Relaxed structures: Ge2Si3C3Sn2

One point defect at a time was put into Ge2Si3C3Sn2: Si-on-C antisite (site 2 of 3); Si vacancy (site 3 of 3); C-on-Si antisite (site 3 of 3). The perfect cell has 30 atoms. Its lattice was held, and the atoms relaxed.

Ge2Si3C3Sn2 (P3m1), relaxed in r2SCAN (VASP):
{"group": "P3m1", "cell": {"a": 3.601, "c": 14.941}, "sites": [["C", "1a", 0, 0, 0.0496], ["C", "1b", "1/3", "2/3", 0.6648], ["C", "1c", "2/3", "1/3", 0.2479], ["Ge", "1a", 0, 0, 0.4399], ["Ge", "1c", "2/3", "1/3", 0.8552], ["Si", "1b", "1/3", "2/3", 0.791], ["Si", "1c", "2/3", "1/3", 0.0135], ["Si", "1c", "2/3", "1/3", 0.3748], ["Sn", "1a", 0, 0, 0.1983], ["Sn", "1a", 0, 0, 0.615]]}

A neutral Si-on-C antisite (site 2 of 3) in Ge2Si3C3Sn2 (P3m1), 30-atom cell, relaxed in r2SCAN (VASP):
{"group": "P31m", "cell": {"a": 6.237, "c": 14.941}, "sites": [["C", "2b", "1/3", "2/3", 0.3361], ["C", "3c", 0, 0.3333, 0.9491], ["C", "3c", 0, 0.6674, 0.7537], ["Ge", "3c", 0, 0.3363, 0.564], ["Ge", "3c", 0, 0.6526, 0.1407], ["Si", "1a", 0, 0, 0.1833], ["Si", "1a", 0, 0, 0.3332], ["Si", "2b", "1/3", "2/3", 0.2108], ["Si", "3c", 0, 0.66, 0.9841], ["Si", "3c", 0, 0.6672, 0.6277], ["Sn", "3c", 0, 0.3328, 0.802], ["Sn", "3c", 0, 0.3675, 0.3919]]}

A neutral Si-on-C antisite (site 2 of 3) in Ge2Si3C3Sn2 (P3m1), 30-atom cell, relaxed in PBE (VASP):
{"group": "P31m", "cell": {"a": 6.279, "c": 15.077}, "sites": [["C", "2b", "1/3", "2/3", 0.336], ["C", "3c", 0, 0.3333, 0.9492], ["C", "3c", 0, 0.6675, 0.7541], ["Ge", "3c", 0, 0.3363, 0.5642], ["Ge", "3c", 0, 0.652, 0.1401], ["Si", "1a", 0, 0, 0.183], ["Si", "1a", 0, 0, 0.3325], ["Si", "2b", "1/3", "2/3", 0.2112], ["Si", "3c", 0, 0.6598, 0.9832], ["Si", "3c", 0, 0.6672, 0.6286], ["Sn", "3c", 0, 0.3328, 0.8023], ["Sn", "3c", 0, 0.3676, 0.3917]]}

A neutral Si vacancy (site 3 of 3) in Ge2Si3C3Sn2 (P3m1), 30-atom cell, relaxed in r2SCAN (VASP):
{"group": "P31m", "cell": {"a": 6.237, "c": 14.941}, "sites": [["C", "1a", 0, 0, 0.8188], ["C", "2b", "1/3", "2/3", 0.7458], ["C", "3c", 0, 0.3318, 0.3345], ["C", "3c", 0, 0.6297, 0.9493], ["Ge", "1a", 0, 0, 0.1285], ["Ge", "2b", "1/3", "2/3", 0.1419], ["Ge", "3c", 0, 0.73, 0.5633], ["Si", "1a", 0, 0, 0.9531], ["Si", "2b", "1/3", "2/3", 0.621], ["Si", "2b", "1/3", "2/3", 0.9831], ["Si", "3c", 0, 0.3266, 0.2102], ["Sn", "3c", 0, 0.6544, 0.8021], ["Sn", "3c", 0, 0.6671, 0.3872]]}

A neutral Si vacancy (site 3 of 3) in Ge2Si3C3Sn2 (P3m1), 30-atom cell, relaxed in PBE (VASP):
{"group": "P31m", "cell": {"a": 6.279, "c": 15.077}, "sites": [["C", "1a", 0, 0, 0.819], ["C", "2b", "1/3", "2/3", 0.7457], ["C", "3c", 0, 0.3317, 0.3345], ["C", "3c", 0, 0.6301, 0.9491], ["Ge", "1a", 0, 0, 0.1275], ["Ge", "2b", "1/3", "2/3", 0.1416], ["Ge", "3c", 0, 0.7314, 0.564], ["Si", "1a", 0, 0, 0.9522], ["Si", "2b", "1/3", "2/3", 0.6211], ["Si", "2b", "1/3", "2/3", 0.9824], ["Si", "3c", 0, 0.3259, 0.2108], ["Sn", "3c", 0, 0.6542, 0.8019], ["Sn", "3c", 0, 0.6669, 0.3873]]}

A neutral C-on-Si antisite (site 3 of 3) in Ge2Si3C3Sn2 (P3m1), 30-atom cell, relaxed in r2SCAN (VASP):
{"group": "P31m", "cell": {"a": 6.237, "c": 14.941}, "sites": [["C", "1a", 0, 0, 0.6243], ["C", "1a", 0, 0, 0.7322], ["C", "2b", "1/3", "2/3", 0.7526], ["C", "3c", 0, 0.3358, 0.3371], ["C", "3c", 0, 0.6731, 0.9477], ["Ge", "1a", 0, 0, 0.1463], ["Ge", "2b", "1/3", "2/3", 0.1439], ["Ge", "3c", 0, 0.7052, 0.5682], ["Si", "1a", 0, 0, 0.986], ["Si", "2b", "1/3", "2/3", 0.6256], ["Si", "2b", "1/3", "2/3", 0.9839], ["Si", "3c", 0, 0.3351, 0.2105], ["Sn", "3c", 0, 0.6702, 0.3888], ["Sn", "3c", 0, 0.6721, 0.7974]]}

A neutral C-on-Si antisite (site 3 of 3) in Ge2Si3C3Sn2 (P3m1), 30-atom cell, relaxed in PBE (VASP):
{"group": "P31m", "cell": {"a": 6.279, "c": 15.077}, "sites": [["C", "1a", 0, 0, 0.6257], ["C", "1a", 0, 0, 0.7315], ["C", "2b", "1/3", "2/3", 0.7529], ["C", "3c", 0, 0.3359, 0.337], ["C", "3c", 0, 0.6735, 0.9475], ["Ge", "1a", 0, 0, 0.1457], ["Ge", "2b", "1/3", "2/3", 0.1432], ["Ge", "3c", 0, 0.7061, 0.5689], ["Si", "1a", 0, 0, 0.985], ["Si", "2b", "1/3", "2/3", 0.6263], ["Si", "2b", "1/3", "2/3", 0.9828], ["Si", "3c", 0, 0.3352, 0.211], ["Sn", "3c", 0, 0.6703, 0.3888], ["Sn", "3c", 0, 0.6723, 0.7974]]}
